Computed properties of LiSbO2 (R-3m)

This crystal was built from CuSbO2 (R-3m; itself made from NiO by substitution) by replacing Cu by Li.

How was it computed?
The geometry is from PBE (VASP, 520 eV cutoff) under symmetry constraints. Values from the machine-learned potential MACE-MPA-0 follow a separate relaxation.

Computing times, on virtual CPUs of a shared server
Method | k-points | One run
PBE (VASP) | 13×13×13 | 2.8 min on 1 CPU
MACE-MPA-0 | n/a | under 1 s on 1 CPU
One run is the wall time to compute the 4-atom cell from scratch, at fixed geometry with those k-points, plus any analysis of its bands, orbitals and charges, which differs between methods.

A machine-learned potential finds that this structure, once disturbed, distorts and gains at least 305 meV per atom. In PBE, the valence edge lies off the points of symmetry and was only roughly located, which at times puts the hole mass 10% or more off.

Where are the atoms?
data_LiSbO2
_symmetry_space_group_name_H-M 'R-3m'
_symmetry_Int_Tables_number 166
_cell_length_a 3.371
_cell_length_b 3.371
_cell_length_c 15.726
_cell_angle_alpha 90
_cell_angle_beta 90
_cell_angle_gamma 120
loop_
_atom_site_label
_atom_site_fract_x
_atom_site_fract_y
_atom_site_fract_z
O1 0 0 0.2517
Li1 0 0 0
Sb1 0 0 0.5

Li has 6 O at 2.33 Å; Sb has 6 O at 2.36 Å.

What is known of its stability?
At 0 K, MACE-MPA-0 finds it unstable, with imaginary vibration at the zone centre (down to 197i cm⁻¹).

What does the calculation predict?
Band gap (eV): PBE gives 0.53
Formation energy (eV/atom): PBE gives −1.267, MACE-MPA-0 gives −1.404
Volume per atom (Å³): PBE gives 12.90, MACE-MPA-0 gives 13.01
Bulk modulus (GPa): MACE-MPA-0 gives 80
Harmonic-mean electron mass (m_e): PBE gives 0.383
Harmonic-mean hole mass (m_e): PBE gives 1.16

In PBE the gap is indirect; the valence edge is mainly O p and Sb s; the conduction edge is mainly Sb p and O s.